Computed properties of CoRhPtAl4 (C2/m)

This crystal was built from Co2NiAl4 (R-3m) by replacing Ni by Pt, then replacing 50% of the Co by Rh in an ordered pattern.

How was it computed?
Our DFT code relaxed the cell in r2SCAN, with our DFT code's soft PAW datasets, plane waves to 500 eV, Gaussian smearing of 0.1 eV. A copy was also relaxed with the hybrid HSE06 (our DFT code) and the machine-learned potential SevenNet-l3i5.

Computing times, on virtual CPUs of a shared AMD EPYC server
Method | k-points | One run
r2SCAN (our DFT code) | 7×7×4 | 1.8 min on 1 CPU
r2SCAN (VASP) | 7×7×4 | not given
TM (VASP) | 7×7×4 | not given
r2SCAN+rVV10 (our DFT code) | 7×7×4 | 64 s on 1 CPU
HSE06 (our DFT code) | 7×7×4 | 51 s on 8 CPUs
SevenNet-l3i5 | n/a | 1 s on 1 CPU
One run is the wall time to compute the 14-atom cell from scratch, at fixed geometry with those k-points, plus any analysis of its bands, orbitals and charges, which differs between methods.

The properties listed below are for a state with no moment on Co. HSE06 tends to make a metal's bands too wide and its moments too large, so a GGA is often nearer to measurement. The density of states is a broadened average over interpolated bands, and can be 20% or more from the value at the Fermi level itself.

Where are the atoms?
{"space_group": "C2/m (No. 12)", "abc_angstrom": [13.513, 4.139, 7.183], "angles": [90, 100.07, 90], "sites": [["Al", "4i", 0.1961, 0, 0.0731], ["Al", "4i", 0.3007, 0, 0.4395], ["Al", "4i", 0.0777, 0, 0.6858], ["Al", "4i", 0.5817, 0, 0.2001], ["Rh", "4i", 0.381, 0, 0.1265], ["Co", "4i", 0.1168, 0, 0.3714], ["Pt", "2a", 0, 0, 0], ["Pt", "2d", 0, 0.5, 0.5]]}

What does the calculation predict?
Formation energy (eV/atom): r2SCAN gives −0.796, HSE06 gives −0.841, SevenNet-l3i5 gives −0.815
Volume per atom (Å³): r2SCAN gives 14.13, HSE06 gives 14.00, SevenNet-l3i5 gives 14.39
Density of states within 0.4 eV of E_F (states/eV per atom): r2SCAN gives 0.33, HSE06 gives 0.26

It has no band gap in r2SCAN. It has none in HSE06 either.

What is known of its stability?
Its r2SCAN energy of mixing from Co2PtAl4 and Rh2PtAl4 in the R-3m structure is +6 meV/atom.